Relaxed structures: TiHf2NbO8

A uniaxial stress strained TiHf2NbO8 along [010]. Positive strain is tensile. Indices refer to the conventional cell of the ordered crystal (P2). The atoms and the rest of the lattice relaxed, so that the only stress is the imposed one.

TiHf2NbO8 (P2), -1.5% uniaxial strain along [010], spin-polarized, relaxed in PBEsol (VASP):
{"group": "P2", "cell": {"a": 5.603, "b": 5.475, "c": 5.799, "beta": 118.83}, "sites": [["Hf", "1a", 0, 0.0044, 0], ["Hf", "1d", 0.5, 0.7514, 0.5], ["Nb", "1c", 0.5, 0.495, 0], ["O", "2e", 0.2022, 0.0041, 0.4116], ["O", "2e", 0.2047, 0.2569, 0.9037], ["O", "2e", 0.2971, 0.4924, 0.5982], ["O", "2e", 0.2974, 0.7472, 0.0865], ["Ti", "1b", 0, 0.2481, 0.5]]}

TiHf2NbO8 (P2), -0.75% uniaxial strain along [010], spin-polarized, relaxed in PBEsol (VASP):
{"group": "P2", "cell": {"a": 5.579, "b": 5.517, "c": 5.778, "beta": 118.71}, "sites": [["Hf", "1a", 0, 0.0037, 0], ["Hf", "1d", 0.5, 0.7521, 0.5], ["Nb", "1c", 0.5, 0.4942, 0], ["O", "2e", 0.2025, 0.0041, 0.4123], ["O", "2e", 0.2051, 0.2564, 0.9044], ["O", "2e", 0.2965, 0.4931, 0.5975], ["O", "2e", 0.297, 0.7469, 0.0858], ["Ti", "1b", 0, 0.249, 0.5]]}

TiHf2NbO8 (P2), +0.75% uniaxial strain along [010], spin-polarized, relaxed in PBEsol (VASP):
{"group": "P2", "cell": {"a": 5.531, "b": 5.6, "c": 5.734, "beta": 118.41}, "sites": [["Hf", "1a", 0, 0.0021, 0], ["Hf", "1d", 0.5, 0.7537, 0.5], ["Nb", "1c", 0.5, 0.4924, 0], ["O", "2e", 0.2031, 0.0044, 0.4137], ["O", "2e", 0.2061, 0.2552, 0.9056], ["O", "2e", 0.2951, 0.4945, 0.5962], ["O", "2e", 0.2962, 0.7461, 0.0844], ["Ti", "1b", 0, 0.2512, 0.5]]}

TiHf2NbO8 (P2), +1.5% uniaxial strain along [010], spin-polarized, relaxed in PBEsol (VASP):
{"group": "P2", "cell": {"a": 5.506, "b": 5.642, "c": 5.716, "beta": 118.3}, "sites": [["Hf", "1a", 0, 0.0017, 0], ["Hf", "1d", 0.5, 0.7542, 0.5], ["Nb", "1c", 0.5, 0.4919, 0], ["O", "2e", 0.2033, 0.0044, 0.4143], ["O", "2e", 0.2064, 0.255, 0.9059], ["O", "2e", 0.2946, 0.4949, 0.5955], ["O", "2e", 0.2958, 0.7459, 0.0838], ["Ti", "1b", 0, 0.2519, 0.5]]}

TiHf2NbO8 (P2), +1.5% uniaxial strain along [010], other dimensions held, spin-polarized, relaxed in PBEsol (VASP):
{"group": "P2", "cell": {"a": 5.555, "b": 5.642, "c": 5.755, "beta": 118.55}, "sites": [["Hf", "1a", 0, 0.0023, 0], ["Hf", "1d", 0.5, 0.7536, 0.5], ["Nb", "1c", 0.5, 0.4927, 0], ["O", "2e", 0.2029, 0.0037, 0.4131], ["O", "2e", 0.2061, 0.2556, 0.9055], ["O", "2e", 0.2958, 0.4945, 0.597], ["O", "2e", 0.2963, 0.7464, 0.0844], ["Ti", "1b", 0, 0.251, 0.5]]}
